Relaxed structures: YTaO4

The amount of Se in YTaO4 was varied, by putting it in place of one O atom (4-fold site) in cells of 48, 24 and 12 atoms. In each cell the atoms and the lattice relaxed.

YTaO4 (P2/c), relaxed in r2SCAN+D3(BJ):
{"group": "P2/c", "cell": {"a": 5.105, "b": 5.431, "c": 5.294, "beta": 96.45}, "sites": [["O", "4g", 0.2517, 0.0818, 0.0984], ["O", "4g", 0.2674, 0.438, 0.4907], ["Ta", "2f", 0.5, 0.304, 0.25], ["Y", "2e", 0, 0.2347, 0.75]]}

Se substituting for O (4-fold site) in YTaO4 (P2/c), 3.12% Se, relaxed in HSE06:
48
Lattice="4.4888 -5.6474 5.303 -4.631 -5.7821 -5.3203 5.7835 5.7805 -5.2606" pbc="T T T"
Y 1.04 -1.332 -9.26
O -0.562 -2.43 -7.987
O 2.012 -0.664 -7.368
Ta 3.296 -1.815 -6.613
O 4.479 -0.578 -5.858
O -0.93 -3.483 -5.505
O 4.148 -3.362 -5.48
O 1.902 -2.38 -5.254
O 4.41 2.511 -5.339
O -3.299 -5.282 -4.796
O 1.668 -5.02 -4.718
O 1.858 0.693 -4.689
Ta -2.095 -4.07 -4.106
Ta 2.917 -3.836 -3.982
Ta 3.068 1.922 -3.985
Y 0.398 -6.916 -3.943
Y 5.56 -1.021 -3.943
Y 0.45 -1.377 -3.762
O -0.921 -5.181 -3.191
O 4.037 -5.085 -3.159
O 4.288 0.727 -3.188
O 3.729 -2.138 -2.98
O -1.233 -8.129 -2.813
O -1.207 -2.464 -2.739
O 1.594 -3.233 -2.575
O 6.893 2.539 -2.597
Se 6.405 -3.232 -2.464
O 1.444 -6.254 -2.058
O 1.507 -0.526 -2.027
O 6.754 -0.327 -2.038
Ta 2.536 -7.58 -1.33
Y 0.1 -4.409 -1.341
Ta 2.752 -1.756 -1.338
Y 5.383 1.415 -1.343
Ta 7.906 -1.544 -1.208
Y 4.941 -4.935 -1.091
O 3.993 -0.617 -0.557
O 9.221 -0.415 -0.515
O 3.72 -6.515 -0.308
O 3.648 -3.348 -0.202
O 1.244 -8.213 -0.015
O 1.433 -2.389 0.073
O 6.777 -2.019 0.324
O 1.172 -5.075 0.539
Ta 2.396 -3.856 1.289
O 3.638 -5.036 2.074
O 6.226 -3.174 2.717
Y 4.698 -4.368 3.979

Se substituting for O (4-fold site) in YTaO4 (P2/c), 3.12% Se, relaxed in PBEsol:
48
Lattice="4.4846 -5.5879 5.2953 -4.5567 -5.5907 -5.2327 5.798 5.6549 -5.3388" pbc="T T T"
Y 1.108 -1.267 -9.248
O -0.483 -2.35 -7.919
O 2.045 -0.574 -7.342
Ta 3.339 -1.717 -6.599
O 4.517 -0.44 -5.88
O -0.756 -3.226 -5.364
O 4.282 -3.173 -5.373
O 1.96 -2.355 -5.274
O 4.463 2.511 -5.321
O -3.194 -5.193 -4.771
O 1.76 -4.97 -4.712
O 1.876 0.592 -4.697
Ta -1.956 -3.99 -4.08
Ta 2.99 -3.772 -3.959
Y 5.586 -1.053 -4.019
Ta 3.097 1.852 -4.015
Y 0.448 -6.831 -3.931
Y 0.461 -1.352 -3.825
O 4.31 0.648 -3.221
O -0.839 -5.113 -3.131
O 4.096 -5.039 -3.133
O 3.822 -2.129 -2.876
O -1.132 -2.429 -2.654
O 6.881 2.479 -2.707
O -1.146 -7.964 -2.644
O 1.642 -3.156 -2.601
Se 6.501 -3.241 -2.622
O 1.489 -6.076 -2.058
O 1.505 -0.469 -2.079
O 6.754 -0.343 -2.107
Y 5.378 1.37 -1.377
Ta 2.586 -7.382 -1.32
Y 0.145 -4.26 -1.287
Ta 2.732 -1.669 -1.337
Ta 7.913 -1.557 -1.273
Y 4.989 -4.711 -1.081
O 3.965 -0.483 -0.569
O 9.21 -0.4 -0.57
O 3.745 -6.255 -0.319
O 1.303 -8.091 -0.047
O 3.754 -3.145 -0.05
O 1.404 -2.422 0.003
O 6.737 -2.109 0.197
O 1.202 -5.044 0.555
Ta 2.416 -3.81 1.316
O 3.628 -5.021 2.094
O 6.205 -3.157 2.618
Y 4.682 -4.283 3.977

Se substituting for O (4-fold site) in YTaO4 (P2/c), 6.25% Se, relaxed in HSE06:
24
Lattice="-4.6317 -0.277 -5.3177 5.591 6.4358 -0.0166 4.8272 -5.722 0.069" pbc="T T T"
O -2.986 0.821 -5.149
O 2.017 -2.095 -4.998
O 2.361 4.05 -4.977
O 1.981 1.168 -4.814
Ta 2.917 -3.789 -4.147
Ta 3.2 2.264 -4
Y 5.29 -1.051 -3.883
Y 0.232 -1.407 -3.718
O -0.674 0.697 -3.435
O 4.286 0.942 -3.183
O 4.095 3.925 -2.894
O 3.867 -2.345 -2.661
O 1.967 2.687 -2.477
Se 1.257 -3.627 -2.31
O 1.487 -0.546 -2.057
O 6.488 -0.352 -2.102
Y 0.313 1.489 -1.569
Ta 3.015 4.348 -1.346
Ta 2.6 -1.736 -1.114
Y 5.14 1.102 -1.089
O 9.024 -0.158 -0.541
O 3.967 -0.639 -0.407
O 4.037 2.861 -0.228
O 3.557 -3.369 -0.087

Se substituting for O (4-fold site) in YTaO4 (P2/c), 6.25% Se, relaxed in PBEsol:
24
Lattice="-4.5923 -0.2125 -5.3044 5.4829 6.262 -0.0324 4.8696 -5.6851 0.0637" pbc="T T T"
O -2.969 0.806 -5.131
O 2.076 -2.064 -5.012
O 2.284 3.926 -4.977
O 1.912 1.041 -4.81
Ta 2.992 -3.753 -4.14
Ta 3.119 2.166 -3.984
Y 5.259 -1.092 -3.933
Y 0.307 -1.38 -3.749
O -0.666 0.672 -3.433
O 4.229 0.837 -3.204
O 4.05 3.814 -2.897
O 3.889 -2.36 -2.645
O 1.934 2.584 -2.436
Se 1.302 -3.611 -2.346
O 1.499 -0.542 -2.054
O 6.45 -0.397 -2.139
Y 0.231 1.405 -1.51
Ta 2.95 4.298 -1.376
Ta 2.595 -1.75 -1.11
Y 5.045 1.066 -1.123
O 9.034 -0.137 -0.623
O 3.975 -0.667 -0.407
O 4.056 2.865 -0.182
O 3.569 -3.354 -0.055

Se substituting for O (4-fold site) in YTaO4 (P2/c), 6.25% Se, relaxed in r2SCAN:
24
Lattice="-4.6105 -0.2098 -5.3429 5.4729 6.256 -0.0082 4.9066 -5.7197 0.0532" pbc="T T T"
O 2.092 -2.106 -5.061
O -3.003 0.793 -5.136
O 2.268 3.898 -5.002
O 1.899 0.999 -4.803
Ta 3.008 -3.798 -4.179
Y 5.29 -1.107 -3.955
Ta 3.104 2.14 -3.994
Y 0.33 -1.365 -3.781
O -0.692 0.678 -3.439
O 4.229 0.826 -3.214
O 4.037 3.816 -2.91
O 3.905 -2.372 -2.669
Se 1.315 -3.611 -2.385
O 1.929 2.568 -2.444
O 1.517 -0.552 -2.051
O 6.484 -0.437 -2.141
Y 0.214 1.392 -1.498
Ta 2.949 4.288 -1.382
Ta 2.615 -1.768 -1.12
Y 5.075 1.047 -1.128
O 9.065 -0.181 -0.627
O 3.98 -0.68 -0.403
O 4.041 2.833 -0.19
O 3.576 -3.382 -0.064

Se substituting for O (4-fold site) in YTaO4 (P2/c), 6.25% Se, relaxed in r2SCAN+D3(BJ):
24
Lattice="-4.5844 -0.17 -5.3436 5.3868 6.1324 -0.0023 4.9424 -5.7055 0.0403" pbc="T T T"
O 2.118 -2.131 -5.101
O -3.031 0.754 -5.088
O 2.208 3.787 -5.011
O 1.841 0.886 -4.769
Ta 3.044 -3.807 -4.19
Y 5.299 -1.125 -3.983
Ta 3.05 2.064 -3.989
Y 0.408 -1.306 -3.806
O -0.709 0.669 -3.41
O 4.193 0.762 -3.221
O 3.997 3.746 -2.927
O 3.917 -2.374 -2.681
Se 1.331 -3.569 -2.435
O 1.903 2.502 -2.429
O 6.476 -0.481 -2.157
O 1.539 -0.54 -2.032
Y 0.172 1.351 -1.455
Ta 2.904 4.22 -1.404
Ta 2.622 -1.782 -1.126
Y 5.038 1.007 -1.147
O 9.06 -0.229 -0.652
O 3.979 -0.701 -0.394
O 4.009 2.772 -0.189
O 3.57 -3.393 -0.073

Se substituting for O (4-fold site) in YTaO4 (P2/c), 12.5% Se, relaxed in HSE06:
12
Lattice="-5.2588 -0.3745 0.1101 0.7268 0.1459 -5.4338 -0.4027 -6.1069 0.1059" pbc="T T T"
O -3.312 -5.148 -5.068
O -3.017 -2.292 -5.03
Ta -2.16 -4.09 -4.147
Y 0.24 -1.475 -3.936
O -1.076 -5.436 -3.346
O -1.466 -2.524 -2.754
Se -3.847 -4.029 -2.305
O -3.88 -1.01 -2.032
Y -0.478 -5.206 -1.164
Ta -2.596 -2.041 -1.163
O -1.256 -0.848 -0.499
O -1.501 -3.54 0.027

Se substituting for O (4-fold site) in YTaO4 (P2/c), 12.5% Se, relaxed in PBEsol:
12
Lattice="-5.2365 -0.3855 0.1303 0.7446 0.1515 -5.4296 -0.4186 -6.0416 0.113" pbc="T T T"
O -3.325 -5.102 -5.063
O -2.999 -2.26 -4.998
Ta -2.156 -4.05 -4.137
Y 0.251 -1.471 -3.944
O -1.054 -5.408 -3.367
O -1.428 -2.527 -2.712
Se -3.785 -4.042 -2.258
O -3.883 -1.005 -2.018
Y -0.539 -5.111 -1.19
Ta -2.587 -2.016 -1.141
O -1.248 -0.809 -0.501
O -1.473 -3.468 0.081

Se substituting for O (4-fold site) in YTaO4 (P2/c), 12.5% Se, relaxed in r2SCAN:
12
Lattice="-5.2615 -0.3749 0.1127 0.7294 0.1472 -5.4484 -0.4043 -6.0931 0.108" pbc="T T T"
O -3.32 -5.15 -5.08
O -3.021 -2.286 -5.038
Ta -2.165 -4.087 -4.158
Y 0.24 -1.475 -3.956
O -1.071 -5.436 -3.367
O -1.456 -2.524 -2.747
Se -3.83 -4.035 -2.301
O -3.887 -1.004 -2.038
Y -0.497 -5.175 -1.176
Ta -2.601 -2.029 -1.164
O -1.26 -0.831 -0.506
O -1.489 -3.517 0.051

Se substituting for O (4-fold site) in YTaO4 (P2/c), 12.5% Se, relaxed in r2SCAN+D3(BJ):
12
Lattice="-5.2486 -0.3773 0.1197 0.7355 0.1431 -5.4411 -0.4093 -6.0513 0.1041" pbc="T T T"
O -3.326 -5.135 -5.068
O -3.011 -2.275 -5.025
Ta -2.167 -4.067 -4.158
Y 0.246 -1.47 -3.955
O -1.064 -5.411 -3.375
O -1.439 -2.52 -2.729
Se -3.8 -4.031 -2.284
O -3.88 -1 -2.034
Y -0.516 -5.123 -1.192
Ta -2.591 -2.012 -1.159
O -1.258 -0.81 -0.507
O -1.481 -3.482 0.065
